Monoclinic BiSbOS2 from first principles

This crystal was built from Bi2OS2 (C2/m) by replacing 50% of the Bi by Sb in an ordered pattern.

Structure relaxed by r2SCAN in the program VASP. Also run on that structure: the hybrid HSE06 (VASP). Relaxed separately: PBEsol (VASP).

Computing times, on virtual CPUs of a shared Intel Xeon server
Method | k-points | One run
r2SCAN (VASP) | 7×7×2 | not given
r2SCAN (GPAW) | 7×7×2 | 15 min on 8 CPUs
PBEsol (VASP) | 7×7×2 | not given
r2SCAN+D3(BJ) (VASP) | 7×7×2 | not given
HSE06 (VASP) | 4×4×1 | not given
DD-r2SCANH (VASP) | 4×4×1 | not given
One run is the wall time to compute the 10-atom cell from scratch, at fixed geometry with those k-points, plus any analysis of its bands, orbitals and charges, which differs between methods. One run of DD-r2SCANH (VASP) leaves out the run for its permittivity.

Spin-orbit coupling is left out of the properties listed below, though the crystal holds Bi and Sb. The formation energy's elemental references include the S8 molecule.

The crystal is monoclinic (Cm). Its primitive cell in JSON:
{"lattice_angstrom": [[5.5755, -2.0506, 0.0138], [5.5755, 2.0506, 0.0138], [-2.1166, 0.0, 10.1906]], "species": ["O", "O", "S", "S", "S", "S", "Bi", "Bi", "Sb", "Sb"], "fractional": [[0.2567, 0.2567, 0.0757], [0.7468, 0.7468, 0.9355], [0.3478, 0.3478, 0.4198], [0.659, 0.659, 0.5918], [0.4041, 0.4041, 0.7902], [0.597, 0.597, 0.1998], [0.1147, 0.1147, 0.38], [0.193, 0.193, 0.8631], [0.8804, 0.8804, 0.6136], [0.8003, 0.8003, 0.1307]]}

At 0 K, the machine-learned potential SevenNet-0 finds it unstable, with imaginary vibration at the zone centre (down to 75i cm⁻¹).

Property | r2SCAN | HSE06 | PBEsol
Band gap (eV) | 1.55 | 1.96 | 1.01
Formation energy (eV/atom) | −0.711 | n/a | −0.669
Volume per atom (Å³) | 23.31 | n/a | 21.75
Harmonic-mean electron mass (m_e) | 0.535 | n/a | n/a
Harmonic-mean hole mass (m_e) | n/a | n/a | 0.69

In r2SCAN the valence edge is mainly S p and O p. Local-orbital WC in the program SIESTA disagrees on the harmonic-mean electron mass, giving 0.210 m_e.